Relaxed structures: SrTiO3

Films of SrTiO3 with (100) faces were cut to different thicknesses. Each has the bulk's composition, and bare surfaces. The in-plane lattice was held at the bulk's, and all atoms relaxed.

The (100) surface of SrTiO3 (I4/mcm), 8.2 Å film, relaxed in PBEsol:
30
Lattice="5.4869 0 0 0 7.809 0 0 0 20.9578" pbc="T T F"
O 1.139 0 6.728
O 4.348 3.904 6.728
Sr 0 1.952 7.721
Sr 0 5.857 7.721
Ti 2.519 0 7.809
O 2.743 1.952 7.751
Ti 2.968 3.904 7.809
O 2.743 5.857 7.751
O 4.382 0 8.853
O 1.105 3.904 8.853
O 1.61 0 9.393
O 3.877 3.904 9.393
Ti 0 0 10.479
O 0 1.952 10.479
Sr 2.743 1.952 10.479
Ti 0 3.904 10.479
O 0 5.857 10.479
Sr 2.743 5.857 10.479
O 3.877 0 11.565
O 1.61 3.904 11.565
O 1.105 0 12.105
O 4.382 3.904 12.105
Ti 2.968 0 13.149
Ti 2.519 3.904 13.149
Sr 0 1.952 13.237
O 2.743 1.952 13.207
Sr 0 5.857 13.237
O 2.743 5.857 13.207
O 4.348 0 14.23
O 1.139 3.904 14.23

The (100) surface of SrTiO3 (I4/mcm), 11.0 Å film, relaxed in PBEsol:
40
Lattice="5.4869 0 0 0 7.809 0 0 0 23.7014" pbc="T T F"
O 1.11 0 6.721
O 4.377 3.904 6.721
Sr 0 1.952 7.709
O 2.743 1.952 7.746
Sr 0 5.857 7.709
O 2.743 5.857 7.746
Ti 2.483 0 7.813
Ti 3.004 3.904 7.813
O 4.361 0 8.847
O 1.126 3.904 8.847
O 1.59 0 9.388
O 3.897 3.904 9.388
Ti 5.363 0 10.44
Ti 0.124 3.904 10.44
O 0 1.952 10.464
Sr 2.743 1.952 10.516
O 0 5.857 10.464
Sr 2.743 5.857 10.516
O 3.933 0 11.643
O 1.554 3.904 11.643
O 1.19 0 12.058
O 4.297 3.904 12.058
Sr 0 1.952 13.186
O 2.743 1.952 13.238
Sr 0 5.857 13.186
O 2.743 5.857 13.238
Ti 2.619 0 13.261
Ti 2.868 3.904 13.261
O 4.333 0 14.314
O 1.153 3.904 14.314
O 1.618 0 14.855
O 3.869 3.904 14.855
Ti 5.226 0 15.889
Ti 0.261 3.904 15.889
O 0 1.952 15.956
Sr 2.743 1.952 15.993
O 0 5.857 15.956
Sr 2.743 5.857 15.993
O 3.853 0 16.98
O 1.634 3.904 16.98
